Relaxed structures: AuSn2

Films of AuSn2 with (001) faces were cut to different thicknesses. Each has the bulk's composition, and bare surfaces. The in-plane lattice was held at the bulk's, and all atoms relaxed.

The (001) surface of AuSn2 (I4/mmm), 6.5 Å film, relaxed in PBEsol (VASP):
3
Lattice="3.2633 0 0 0 3.2633 0 0 0 16.7837" pbc="T T F"
Sn 0 0 6.54
Au 1.632 1.632 8.392
Sn 0 0 10.244

The (001) surface of AuSn2 (I4/mmm), 12.9 Å film, relaxed in PBEsol (VASP):
6
Lattice="3.2633 0 0 0 3.2633 0 0 0 23.2469" pbc="T T F"
Sn 0 0 6.498
Au 1.632 1.632 8.344
Sn 0 0 10.266
Sn 1.632 1.632 12.981
Au 0 0 14.903
Sn 1.632 1.632 16.749

The (001) surface of AuSn2 (I4/mmm), 19.4 Å film, relaxed in PBEsol (VASP):
9
Lattice="3.2633 0 0 0 3.2633 0 0 0 29.7102" pbc="T T F"
Sn 0 0 6.551
Au 1.632 1.632 8.401
Sn 0 0 10.302
Sn 1.632 1.632 12.963
Au 0 0 14.855
Sn 1.632 1.632 16.747
Sn 0 0 19.408
Au 1.632 1.632 21.31
Sn 0 0 23.16
